Relaxed structures: BaMoO4

In BaMoO4, one Mo atom in 8 was replaced by Sn or Sb. All runs used one cell of 48 atoms, in which the atoms and the lattice relaxed.

Sn substituting for Mo in BaMoO4 (I41/a), 1 in 8, spin-polarized, relaxed in r2SCAN:
{"group": "I-4", "cell": {"a": 7.985, "c": 25.45}, "sites": [["Ba", "4e", 0, 0, 0.2504], ["Ba", "4f", 0, 0.5, 0.5013], ["Ba", "8g", 0.2457, 0.2493, 0.3745], ["Mo", "2b", 0, 0, 0.5], ["Mo", "2c", 0, 0.5, 0.25], ["Mo", "2d", 0, 0.5, 0.75], ["Mo", "8g", 0.2459, 0.2479, 0.1254], ["O", "8g", 0.052, 0.3231, 0.2888], ["O", "8g", 0.0535, 0.8244, 0.5391], ["O", "8g", 0.0552, 0.3238, 0.7887], ["O", "8g", 0.0597, 0.8008, 0.0407], ["O", "8g", 0.0704, 0.704, 0.9135], ["O", "8g", 0.071, 0.1967, 0.1651], ["O", "8g", 0.0765, 0.1975, 0.6635], ["O", "8g", 0.0765, 0.6932, 0.4138], ["Sn", "2a", 0, 0, 0]]}

Sn substituting for Mo in BaMoO4 (I41/a), 1 in 8, spin-polarized, relaxed in PBEsol:
{"group": "I-4", "cell": {"a": 7.924, "c": 25.186}, "sites": [["Ba", "4e", 0, 0, 0.2505], ["Ba", "4f", 0, 0.5, 0.5009], ["Ba", "8g", 0.2468, 0.2505, 0.3748], ["Mo", "2b", 0, 0, 0.5], ["Mo", "2c", 0, 0.5, 0.25], ["Mo", "2d", 0, 0.5, 0.75], ["Mo", "8g", 0.2461, 0.2477, 0.1252], ["O", "8g", 0.0515, 0.3213, 0.2892], ["O", "8g", 0.0531, 0.8225, 0.5395], ["O", "8g", 0.0543, 0.3219, 0.7891], ["O", "8g", 0.0543, 0.7985, 0.0421], ["O", "8g", 0.0683, 0.7035, 0.9139], ["O", "8g", 0.0697, 0.1973, 0.1655], ["O", "8g", 0.074, 0.6952, 0.4143], ["O", "8g", 0.0746, 0.1987, 0.6638], ["Sn", "2a", 0, 0, 0]]}

Sb substituting for Mo in BaMoO4 (I41/a), 1 in 8, spin-polarized, relaxed in r2SCAN:
{"group": "I-4", "cell": {"a": 7.97, "c": 25.448}, "sites": [["Ba", "4e", 0, 0, 0.2503], ["Ba", "4f", 0, 0.5, 0.5008], ["Ba", "8g", 0.2482, 0.25, 0.3749], ["Mo", "2b", 0, 0, 0.5], ["Mo", "2c", 0, 0.5, 0.25], ["Mo", "2d", 0, 0.5, 0.75], ["Mo", "8g", 0.2479, 0.249, 0.1252], ["O", "8g", 0.0528, 0.8238, 0.5391], ["O", "8g", 0.0537, 0.3234, 0.2888], ["O", "8g", 0.0552, 0.3237, 0.7888], ["O", "8g", 0.0584, 0.809, 0.0395], ["O", "8g", 0.0718, 0.6997, 0.9135], ["O", "8g", 0.0724, 0.196, 0.1646], ["O", "8g", 0.0747, 0.694, 0.4137], ["O", "8g", 0.0749, 0.1961, 0.6636], ["Sb", "2a", 0, 0, 0]]}

Sb substituting for Mo in BaMoO4 (I41/a), 1 in 8, spin-polarized, relaxed in PBEsol:
{"group": "I-4", "cell": {"a": 7.91, "c": 25.191}, "sites": [["Ba", "4e", 0, 0, 0.2504], ["Ba", "4f", 0, 0.5, 0.5005], ["Ba", "8g", 0.2492, 0.2507, 0.3751], ["Mo", "2b", 0, 0, 0.5], ["Mo", "2c", 0, 0.5, 0.25], ["Mo", "2d", 0, 0.5, 0.75], ["Mo", "8g", 0.2479, 0.2492, 0.1251], ["O", "8g", 0.0515, 0.8218, 0.5395], ["O", "8g", 0.0532, 0.3215, 0.2892], ["O", "8g", 0.0541, 0.3217, 0.7892], ["O", "8g", 0.0554, 0.8066, 0.0406], ["O", "8g", 0.0702, 0.7002, 0.9141], ["O", "8g", 0.0708, 0.1969, 0.165], ["O", "8g", 0.0715, 0.696, 0.414], ["O", "8g", 0.0731, 0.1976, 0.664], ["Sb", "2a", 0, 0, 0]]}
